Computed properties of Zn3Ge3Sb4F4 (Imm2)

This crystal was modelled from Zn3Ge3P4Cl4 (Imm2; itself made from In3S4 by substitution) by replacing Cl by F, then replacing P by Sb.

PBE: plane-wave DFT (VASP), gave the structure

Computing times, on virtual CPUs of a shared server
Method | k-points | One run
PBE (VASP) | 6×6×6 | 4.1 min on 6 CPUs
One run is the wall time to compute the 14-atom cell from scratch, at fixed geometry with those k-points, plus any analysis of its bands, orbitals and charges, which differs between methods.

An atom moved by 1.4 Å as the cell relaxed, so its bonds may not be those that it was built with. The cell's proportions changed by 30% as it relaxed. A machine-learned potential finds that this structure, once disturbed, distorts and gains at least 81 meV per atom. The density of states is a broadened average over interpolated bands, and can be 20% or more from the value at the Fermi level itself.

Orthorhombic, Imm2 (No. 44), with a = 6.900 Å, b = 8.267 Å, c = 10.675 Å
Sb 4d (0, 0.215, 0.3782), 4d (0, 0.215, 0.8370)
F 4c (0.324, 0, 0.6072), 4c (0.261, 0, 0.1068)
Zn 2b (1/2, 0, 0.2255), 4c (0.301, 0, 0.9151)
Ge 4d (0, 0.281, 0.1112), 2a (0, 0, 0.6134)

Formation energy (eV/atom): PBE gives −0.657
Volume per atom (Å³): PBE gives 21.74
Density of states within 0.4 eV of E_F (states/eV per atom): PBE gives 0.35

It has no band gap in PBE. The machine-learned potential SevenNet-l3i5 has no result, as it relaxes the crystal to another structure.